Orthorhombic Pt2Cu7 from first principles

Pt2Cu7 was derived from Ag2Cu7 (Immm) by replacing Ag by Pt.

Method
The geometry is from PBEsol (420 eV cutoff) under symmetry constraints. Values from the hybrid HSE06, the machine-learned potential MACE-MPA-0 and the hybrid HSEsol follow a separate relaxation.

Computing times, on virtual CPUs of a shared AMD EPYC server
Method | k-points | One run
PBEsol | 12×12×12 | 85 s on 2 CPUs
r2SCAN | 12×12×12 | 81 s on 2 CPUs
HSE06 | 11×11×11 | 91 s on 16 CPUs
HSEsol | 11×11×11 | 89 s on 16 CPUs
MACE-MPA-0 | n/a | under 1 s on 1 CPU
One run is the wall time to compute the 9-atom cell from scratch, at fixed geometry with those k-points, plus any analysis of its bands, orbitals and charges, which differs between methods.

HSE06 tends to make a metal's bands too wide and its moments too large, so a GGA is often nearer to measurement. HSEsol tends to make a metal's bands too wide and its moments too large, so a GGA is often nearer to measurement. HSEsol is HSE06's screened hybrid on PBEsol in place of PBE. The density of states is a broadened average over interpolated bands, and can be 20% or more from the value at the Fermi level itself.

Structure
data_Pt2Cu7
_symmetry_space_group_name_H-M 'Immm'
_symmetry_Int_Tables_number 71
_cell_length_a 2.632
_cell_length_b 3.57
_cell_length_c 23.543
_cell_angle_alpha 90
_cell_angle_beta 90
_cell_angle_gamma 90
loop_
_atom_site_label
_atom_site_fract_x
_atom_site_fract_y
_atom_site_fract_z
Cu1 0 0 0
Cu2 0 0 0.1052
Cu3 0 0 0.3415
Cu4 0 0 0.4474
Pt1 0 0 0.2157

Stability
At 0 K, PBEsol finds no imaginary vibration at the zone centre.

Properties
Property | Method and value
Formation energy (eV/atom) | PBEsol gives −0.032, HSE06 gives −0.062, MACE-MPA-0 gives −0.051
Volume per atom (Å³) | PBEsol gives 12.29, HSE06 gives 12.85, MACE-MPA-0 gives 12.94, HSEsol gives 12.38
Bulk modulus (GPa) | PBEsol gives 190, MACE-MPA-0 gives 154
Density of states at E_F (states/eV per atom) | PBEsol gives 0.47, HSE06 gives 0.31, HSEsol gives 0.31
Shear modulus (GPa) | PBEsol gives 60, MACE-MPA-0 gives 53
Debye temperature from elasticity (K) | PBEsol gives 318, MACE-MPA-0 gives 300
Highest phonon at Γ (cm⁻¹) | PBEsol gives 242, MACE-MPA-0 gives 219

It has no band gap in PBEsol, and the states at the Fermi level are mainly Pt d and Cu d. It has none in HSE06 or HSEsol either.